Relaxed structures: Fe2ZnSi

A uniaxial stress strained Fe2ZnSi along [001]. Positive strain is tensile. Indices refer to the conventional cell of the ordered crystal (P4/mmm). The atoms and the rest of the lattice relaxed, so that the only stress is the imposed one.

Fe2ZnSi (P4/mmm), spin-polarized, relaxed in TM (VASP):
{"group": "P4/mmm", "cell": {"a": 2.765, "c": 5.731}, "sites": [["Fe", "2g", 0, 0, 0.2745], ["Si", "1d", 0.5, 0.5, 0.5], ["Zn", "1c", 0.5, 0.5, 0]]}

Fe2ZnSi (P4/mmm), +1.5% uniaxial strain along [001], spin-polarized, relaxed in PBEsol (VASP):
{"group": "P4/mmm", "cell": {"a": 2.75, "c": 5.829}, "sites": [["Fe", "2g", 0, 0, 0.2759], ["Si", "1d", 0.5, 0.5, 0.5], ["Zn", "1c", 0.5, 0.5, 0]]}

Fe2ZnSi (P4/mmm), +1.5% uniaxial strain along [001], spin-polarized, relaxed in TM (VASP):
{"group": "P4/mmm", "cell": {"a": 2.751, "c": 5.817}, "sites": [["Fe", "2g", 0, 0, 0.2754], ["Si", "1d", 0.5, 0.5, 0.5], ["Zn", "1c", 0.5, 0.5, 0]]}

Fe2ZnSi (P4/mmm), +3% uniaxial strain along [001], spin-polarized, relaxed in PBEsol (VASP):
{"group": "P4/mmm", "cell": {"a": 2.737, "c": 5.915}, "sites": [["Fe", "2g", 0, 0, 0.2769], ["Si", "1d", 0.5, 0.5, 0.5], ["Zn", "1c", 0.5, 0.5, 0]]}

Fe2ZnSi (P4/mmm), +3% uniaxial strain along [001], spin-polarized, relaxed in TM (VASP):
{"group": "P4/mmm", "cell": {"a": 2.736, "c": 5.903}, "sites": [["Fe", "2g", 0, 0, 0.2761], ["Si", "1d", 0.5, 0.5, 0.5], ["Zn", "1c", 0.5, 0.5, 0]]}

Fe2ZnSi (P4/mmm), +4.5% uniaxial strain along [001], spin-polarized, relaxed in PBEsol (VASP):
{"group": "P4/mmm", "cell": {"a": 2.723, "c": 6.001}, "sites": [["Fe", "2g", 0, 0, 0.2779], ["Si", "1d", 0.5, 0.5, 0.5], ["Zn", "1c", 0.5, 0.5, 0]]}

Fe2ZnSi (P4/mmm), +4.5% uniaxial strain along [001], spin-polarized, relaxed in TM (VASP):
{"group": "P4/mmm", "cell": {"a": 2.722, "c": 5.989}, "sites": [["Fe", "2g", 0, 0, 0.2767], ["Si", "1d", 0.5, 0.5, 0.5], ["Zn", "1c", 0.5, 0.5, 0]]}

Fe2ZnSi (P4/mmm), +4.5% uniaxial strain along [001], other dimensions held, spin-polarized, relaxed in PBEsol (VASP):
{"group": "P4/mmm", "cell": {"a": 2.764, "c": 6.001}, "sites": [["Fe", "2g", 0, 0, 0.2795], ["Si", "1d", 0.5, 0.5, 0.5], ["Zn", "1c", 0.5, 0.5, 0]]}

Fe2ZnSi (P4/mmm), +4.5% uniaxial strain along [001], other dimensions held, spin-polarized, relaxed in TM (VASP):
{"group": "P4/mmm", "cell": {"a": 2.765, "c": 5.989}, "sites": [["Fe", "2g", 0, 0, 0.2785], ["Si", "1d", 0.5, 0.5, 0.5], ["Zn", "1c", 0.5, 0.5, 0]]}
